Relaxed structures: In3Ga2As4Sb

In In3Ga2As4Sb, every Sb atom was replaced by P or Bi. Each began in the structure of In3Ga2As4Sb, and the atoms and the lattice relaxed within its symmetry.

In3Ga2As4Sb (R3m), relaxed in PBEsol:
{"group": "R3m", "cell": {"a": 4.243, "c": 52.294}, "sites": [["As", "3a", 0, 0, 0.0055], ["As", "3a", 0, 0, 0.1945], ["As", "3a", 0, 0, 0.3993], ["As", "3a", 0, 0, 0.8007], ["Ga", "3a", 0, 0, 0.0525], ["Ga", "3a", 0, 0, 0.8476], ["In", "3a", 0, 0, 0.2446], ["In", "3a", 0, 0, 0.4498], ["In", "3a", 0, 0, 0.6547], ["Sb", "3a", 0, 0, 0.601]]}

In3Ga2As4P (R3m), relaxed in r2SCAN:
{"group": "R3m", "cell": {"a": 4.166, "c": 51.183}, "sites": [["As", "3a", 0, 0, 0.1979], ["As", "3a", 0, 0, 0.6018], ["As", "3a", 0, 0, 0.8019], ["As", "3a", 0, 0, 0.9979], ["Ga", "3a", 0, 0, 0.1501], ["Ga", "3a", 0, 0, 0.95], ["In", "3a", 0, 0, 0.3501], ["In", "3a", 0, 0, 0.5502], ["In", "3a", 0, 0, 0.7502], ["P", "3a", 0, 0, 0.3999]]}

In3Ga2As4P (R3m), relaxed in PBEsol:
{"group": "R3m", "cell": {"a": 4.154, "c": 51.021}, "sites": [["As", "3a", 0, 0, 0.0021], ["As", "3a", 0, 0, 0.1982], ["As", "3a", 0, 0, 0.3981], ["As", "3a", 0, 0, 0.8021], ["Ga", "3a", 0, 0, 0.05], ["Ga", "3a", 0, 0, 0.8501], ["In", "3a", 0, 0, 0.2499], ["In", "3a", 0, 0, 0.4498], ["In", "3a", 0, 0, 0.6498], ["P", "3a", 0, 0, 0.6]]}

In3Ga2As4Bi (R3m), relaxed in PBEsol:
{"group": "R3m", "cell": {"a": 4.246, "c": 53.201}, "sites": [["As", "3a", 0, 0, 0.1998], ["As", "3a", 0, 0, 0.6001], ["As", "3a", 0, 0, 0.8069], ["As", "3a", 0, 0, 0.9931], ["Bi", "3a", 0, 0, 0.3982], ["Ga", "3a", 0, 0, 0.1537], ["Ga", "3a", 0, 0, 0.9466], ["In", "3a", 0, 0, 0.3434], ["In", "3a", 0, 0, 0.5504], ["In", "3a", 0, 0, 0.7578]]}
